Computed properties of SnZnO2 (Aem2)

SnZnO2 was built from SnGeO2 (Cm; itself made from SnO by substitution) by replacing Ge by Zn.

Method
The geometry is from rev-vdW-DF2 (VASP, 520 eV cutoff) under symmetry constraints. Single-point runs followed with the hybrid HSE06@PBE (GPAW) and GLLB-SC (GPAW).

Computing times, on virtual CPUs of a shared server
Method | k-points | One run
rev-vdW-DF2 (VASP) | 8×8×2 | not given
GLLB-SC (GPAW) | 8×8×2 | 2 min on 2 CPUs
HSE06@PBE (GPAW) | 5×5×1 | 1.9 min on 2 CPUs
One run is the wall time to compute the 8-atom cell from scratch, at fixed geometry with those k-points, plus any analysis of its bands, orbitals and charges, which differs between methods.

The cell's proportions changed by 26% as it relaxed. A machine-learned potential finds that this structure, once disturbed, distorts and gains at least 96 meV per atom. The HSE06@PBE k-mesh misses a band edge, which was reached by a step of 0.18 eV along the rev-vdW-DF2 bands.

Structure
The crystal is orthorhombic (Aem2). Its primitive cell in POSCAR format:
SnZnO2
1.0
2.5764 -2.3373 -0.0023
2.5764 2.3373 -0.0023
0.0086 0 9.7298
O Zn Sn
4 2 2
Direct
0.4537 0.4537 0.9687
0.4452 0.4452 0.5869
0.9452 0.9452 0.1423
0.9537 0.9537 0.7605
0.0626 0.0626 0.9538
0.5626 0.5626 0.7754
0.0386 0.0386 0.5355
0.5386 0.5386 0.1938

Zn has 5 O at 1.93 to 2.41 Å; Sn has 4 O at 2.15 to 2.44 Å.

Properties
Property | rev-vdW-DF2 | HSE06@PBE | GLLB-SC
Band gap (eV) | 1.71 | 2.39 | 2.70
Formation energy (eV/atom) | −1.371 | n/a | n/a
Volume per atom (Å³) | 14.65 | n/a | n/a
Harmonic-mean electron mass (m_e) | 0.635 | n/a | 0.557

In rev-vdW-DF2 the gap is indirect; the valence edge is mainly O p and Sn s; the conduction edge is mainly O p and Sn p.